Relaxed structures: NaS

Biaxial strain was applied to NaS in the (0001) plane. Positive strain is tensile. The atoms and the rest of the lattice relaxed, so that the only stress is the imposed one.

NaS (P-62m), +0.8% biaxial strain in the (0001) plane, relaxed in PBE (VASP):
{"group": "P-62m", "cell": {"a": 7.732, "c": 5.369}, "sites": [["Na", "3f", 0, 0.3112, 0], ["Na", "3g", 0, 0.6447, 0.5], ["S", "2e", 0, 0, 0.3007], ["S", "4h", "1/3", "2/3", 0.2007]]}

NaS (P-62m), +1.6% biaxial strain in the (0001) plane, relaxed in PBE (VASP):
{"group": "P-62m", "cell": {"a": 7.794, "c": 5.356}, "sites": [["Na", "3f", 0, 0.3117, 0], ["Na", "3g", 0, 0.6451, 0.5], ["S", "2e", 0, 0, 0.3001], ["S", "4h", "1/3", "2/3", 0.2012]]}

NaS (P-62m), +2.4% biaxial strain in the (0001) plane, relaxed in PBE (VASP):
{"group": "P-62m", "cell": {"a": 7.855, "c": 5.345}, "sites": [["Na", "3f", 0, 0.3123, 0], ["Na", "3g", 0, 0.6456, 0.5], ["S", "2e", 0, 0, 0.2996], ["S", "4h", "1/3", "2/3", 0.2017]]}

NaS (P-62m), +2.4% biaxial strain in the (0001) plane, other dimensions held, relaxed in PBE (VASP):
{"group": "P-62m", "cell": {"a": 7.855, "c": 5.383}, "sites": [["Na", "3f", 0, 0.3119, 0], ["Na", "3g", 0, 0.6453, 0.5], ["S", "2e", 0, 0, 0.3009], ["S", "4h", "1/3", "2/3", 0.2004]]}
